Relaxed structures: Mn2Pd6Ag

Films of Mn2Pd6Ag with (100) faces were cut to different thicknesses. Each has the bulk's composition, and bare surfaces. Indices refer to the conventional cell of the ordered crystal (C2/m). The in-plane lattice was held at the bulk's, and all atoms relaxed.

Mn2Pd6Ag (C2/m), spin-polarized, not the ground state, relaxed in PBEsol:
{"group": "C2/m", "cell": {"a": 8.565, "b": 3.94, "c": 8.176, "beta": 107.06}, "sites": [["Ag", "2a", 0, 0, 0], ["Mn", "4i", 0.1738, 0.5, 0.2278], ["Pd", "4i", 0.0019, 0, 0.3338], ["Pd", "4i", 0.1645, 0.5, 0.8886], ["Pd", "4i", 0.1661, 0.5, 0.5544]]}

The (100) surface of Mn2Pd6Ag (C2/m), 4.1 Å film, spin-polarized, not the ground state, relaxed in r2SCAN:
9
Lattice="8.2597 0 0 0 4.0044 0 0 0 15.8441" pbc="T T F"
Pd 5.406 0 6.612
Pd 8.222 0 6.598
Mn 2.772 0 6.715
Ag 1.264 2.002 7.922
Pd 4.015 2.002 7.9
Pd 6.774 2.002 7.944
Mn 8.016 0 9.129
Pd 2.566 0 9.247
Pd 5.382 0 9.232

The (100) surface of Mn2Pd6Ag (C2/m), 4.1 Å film, spin-polarized, not the ground state, relaxed in PBEsol:
9
Lattice="8.1772 0 0 0 3.9403 0 0 0 15.8441" pbc="T T F"
Pd 5.342 0 6.613
Pd 8.131 0 6.595
Mn 2.736 0 6.743
Ag 1.252 1.97 7.922
Pd 3.979 1.97 7.91
Pd 6.702 1.97 7.934
Mn 7.945 0 9.101
Pd 2.55 0 9.249
Pd 5.339 0 9.231

The (100) surface of Mn2Pd6Ag (C2/m), 8.2 Å film, spin-polarized, not the ground state, relaxed in r2SCAN:
18
Lattice="8.2597 0 0 0 4.0044 0 0 0 19.9372" pbc="T T F"
Pd 5.406 0 6.607
Mn 2.782 0 6.673
Pd 8.21 0 6.673
Ag 1.293 2.002 7.833
Pd 4.034 2.002 7.857
Pd 6.782 2.002 7.9
Pd 2.582 0 9.29
Pd 5.344 0 9.282
Mn 8.054 0 9.325
Pd 1.211 2.002 10.647
Mn 3.999 2.002 10.612
Pd 6.709 2.002 10.655
Pd 5.271 0 12.037
Ag 2.5 0 12.105
Pd 8.019 0 12.08
Mn 1.011 2.002 13.264
Pd 3.843 2.002 13.264
Pd 6.647 2.002 13.33

The (100) surface of Mn2Pd6Ag (C2/m), 8.2 Å film, spin-polarized, not the ground state, relaxed in PBEsol:
18
Lattice="8.1772 0 0 0 3.9403 0 0 0 19.9372" pbc="T T F"
Pd 5.322 0 6.637
Mn 2.722 0 6.715
Pd 8.099 0 6.688
Ag 1.262 1.97 7.849
Pd 3.973 1.97 7.891
Pd 6.7 1.97 7.919
Pd 2.557 0 9.304
Pd 5.292 0 9.296
Mn 7.976 0 9.318
Pd 1.199 1.97 10.633
Mn 3.956 1.97 10.62
Pd 6.641 1.97 10.641
Pd 5.233 0 12.018
Pd 7.959 0 12.046
Ag 2.494 0 12.089
Mn 1.033 1.97 13.222
Pd 3.834 1.97 13.249
Pd 6.61 1.97 13.3

The (100) surface of Mn2Pd6Ag (C2/m), 12.3 Å film, spin-polarized, not the ground state, relaxed in r2SCAN:
27
Lattice="8.2597 0 0 0 4.0044 0 0 0 24.0304" pbc="T T F"
Pd 5.427 0 6.578
Mn 2.801 0 6.654
Pd 8.232 0 6.661
Ag 1.313 2.002 7.828
Pd 4.056 2.002 7.826
Pd 6.803 2.002 7.884
Pd 2.592 0 9.268
Pd 5.361 0 9.258
Mn 8.069 0 9.303
Mn 3.996 2.002 10.564
Pd 1.201 2.002 10.664
Pd 6.706 2.002 10.651
Ag 2.529 0 12.015
Pd 5.281 0 11.988
Pd 8.036 0 12.043
Pd 3.857 2.002 13.366
Pd 6.611 2.002 13.379
Mn 1.062 2.002 13.466
Mn 5.249 0 14.727
Pd 2.466 0 14.762
Pd 7.956 0 14.773
Pd 6.514 2.002 16.146
Pd 1.001 2.002 16.204
Ag 3.745 2.002 16.202
Mn 2.257 0 17.376
Pd 5.085 0 17.37
Pd 7.89 0 17.452

The (100) surface of Mn2Pd6Ag (C2/m), 12.3 Å film, spin-polarized, not the ground state, relaxed in PBEsol:
27
Lattice="8.1772 0 0 0 3.9403 0 0 0 24.0304" pbc="T T F"
Pd 5.324 0 6.631
Mn 2.721 0 6.71
Pd 8.099 0 6.691
Ag 1.261 1.97 7.857
Pd 3.977 1.97 7.878
Pd 6.7 1.97 7.925
Pd 2.546 0 9.296
Pd 5.288 0 9.297
Mn 7.974 0 9.31
Mn 3.935 1.97 10.59
Pd 1.173 1.97 10.664
Pd 6.621 1.97 10.661
Ag 2.504 0 12.015
Pd 5.227 0 12.005
Pd 7.958 0 12.025
Mn 1.073 1.97 13.44
Pd 3.835 1.97 13.366
Pd 6.564 1.97 13.37
Pd 2.461 0 14.735
Mn 5.211 0 14.721
Pd 7.897 0 14.733
Pd 6.485 1.97 16.106
Pd 1.031 1.97 16.152
Ag 3.746 1.97 16.173
Mn 2.286 0 17.32
Pd 5.086 0 17.339
Pd 7.86 0 17.399

The (100) surface of Mn2Pd6Ag (C2/m), 16.4 Å film, spin-polarized, not the ground state, relaxed in r2SCAN:
36
Lattice="8.2597 0 0 0 4.0044 0 0 0 28.1235" pbc="T T F"
Pd 0.002 0 6.64
Mn 2.821 0 6.64
Pd 5.449 0 6.554
Ag 1.336 2.002 7.815
Pd 4.08 2.002 7.805
Pd 6.828 2.002 7.85
Pd 5.388 0 9.234
Pd 2.619 0 9.257
Mn 8.095 0 9.285
Mn 4.019 2.002 10.542
Pd 6.73 2.002 10.621
Pd 1.228 2.002 10.652
Ag 2.552 0 12.011
Pd 5.308 0 11.958
Pd 8.061 0 12.021
Pd 3.873 2.002 13.346
Mn 1.079 2.002 13.442
Pd 6.629 2.002 13.357
Mn 5.244 0 14.682
Pd 2.449 0 14.778
Pd 7.953 0 14.766
Ag 3.77 2.002 16.112
Pd 6.521 2.002 16.102
Pd 1.015 2.002 16.165
Pd 5.094 0 17.471
Pd 7.851 0 17.502
Mn 2.303 0 17.582
Mn 6.487 2.002 18.839
Pd 0.934 2.002 18.89
Pd 3.703 2.002 18.867
Pd 2.242 0 20.318
Ag 4.986 0 20.309
Pd 7.754 0 20.274
Mn 3.501 2.002 21.484
Pd 6.32 2.002 21.483
Pd 0.873 2.002 21.569

The (100) surface of Mn2Pd6Ag (C2/m), 16.4 Å film, spin-polarized, not the ground state, relaxed in PBEsol:
36
Lattice="8.1772 0 0 0 3.9403 0 0 0 28.1235" pbc="T T F"
Pd 5.32 0 6.63
Mn 2.714 0 6.714
Pd 8.097 0 6.694
Ag 1.257 1.97 7.863
Pd 3.972 1.97 7.877
Pd 6.697 1.97 7.916
Pd 2.546 0 9.3
Pd 5.287 0 9.293
Mn 7.974 0 9.314
Mn 3.93 1.97 10.586
Pd 1.172 1.97 10.668
Pd 6.618 1.97 10.655
Ag 2.501 0 12.025
Pd 5.228 0 11.996
Pd 7.956 0 12.025
Mn 1.07 1.97 13.433
Pd 3.827 1.97 13.359
Pd 6.56 1.97 13.374
Mn 5.189 0 14.69
Pd 7.877 0 14.75
Pd 2.432 0 14.764
Pd 1.031 1.97 16.128
Ag 3.758 1.97 16.098
Pd 6.481 1.97 16.098
Mn 2.329 0 17.537
Pd 5.087 0 17.455
Pd 7.818 0 17.469
Pd 0.972 1.97 18.831
Pd 3.713 1.97 18.823
Mn 6.462 1.97 18.81
Pd 2.287 0 20.247
Pd 7.74 0 20.207
Ag 5.002 0 20.261
Mn 3.545 1.97 21.41
Pd 6.339 1.97 21.43
Pd 0.939 1.97 21.494
